Relaxed structures: Na2NbSbO6

The Sb and Nb atoms of Na2NbSbO6 were arranged in different patterns on the sites that they share. All patterns used one cell of 20 atoms with 4 of these sites, and the atoms and the lattice relaxed.

Na2NbSbO6 (R-3), R-3 order with 0% unlike pairs, relaxed in PBE (VASP):
{"group": "R-3", "cell": {"a": 5.383, "c": 32.096}, "sites": [["Na", "6c", 0, 0, 0.0711], ["Na", "6c", 0, 0, 0.4312], ["Nb", "6c", 0, 0, 0.1756], ["O", "18f", 0.0098, 0.3973, 0.5352], ["O", "18f", 0.0102, 0.3893, 0.0356], ["Sb", "6c", 0, 0, 0.3305]]}
